Ag3Zn3Ga2 (Pmm2)

This crystal was derived from Ag3Zn3Sn2 (Pmm2; itself made from Ag3Sn by substitution) by replacing Sn by Ga.

How was it computed?
The DFT code relaxed the cell in r2SCAN, with the DFT code's soft PAW datasets, plane waves to 500 eV, Gaussian smearing of 0.1 eV. A copy was also relaxed with PBE and the machine-learned potential PET-OMat-S.

Computing times, on virtual CPUs of a shared Intel Xeon (Granite Rapids) server
Method | k-points | One run
r2SCAN | 8×6×7 | 3.5 min on 2 CPUs
PBE | 8×6×7 | 3.3 min on 1 CPU
r2SCAN+SOC | 8×6×7 | 11 min on 2 CPUs
PET-OMat-S | n/a | under 1 s on 1 CPU
One run is the wall time to compute the 8-atom cell from scratch, at fixed geometry with those k-points, plus any analysis of its bands, orbitals and charges, which differs between methods.

The cell's proportions changed by 22% as it relaxed. The density of states is a broadened average over interpolated bands, and can be 20% or more from the value at the Fermi level itself.

Where are the atoms?
The crystal is orthorhombic (Pmm2). Its primitive cell in extended XYZ format, in Å:
8
Lattice="-4.8348 0 0 0 5.5753 0 0 0 -4.7423" pbc="T T T"
Zn -2.417 0 -1.612
Zn 0 1.385 -0.767
Zn 0 4.19 -0.767
Ag 0 2.788 -3.131
Ag -2.417 1.377 -3.997
Ag -2.417 4.199 -3.997
Ga 0 0 -3.117
Ga -2.417 2.788 -1.582

What does the calculation predict?
Property | r2SCAN | PBE | PET-OMat-S
Formation energy (eV/atom) | 0.021 | −0.014 | −0.021
Volume per atom (Å³) | 15.98 | 16.74 | 16.63
Bulk modulus (GPa) | n/a | n/a | 71
Density of states at E_F (states/eV per atom) | 0.21 | 0.23 | n/a

It has no band gap in r2SCAN.

What is known of its stability?
At 0 K, PET-OMat-S finds no imaginary vibration in a supercell of 64 atoms. In r2SCAN it is unstable against its elements.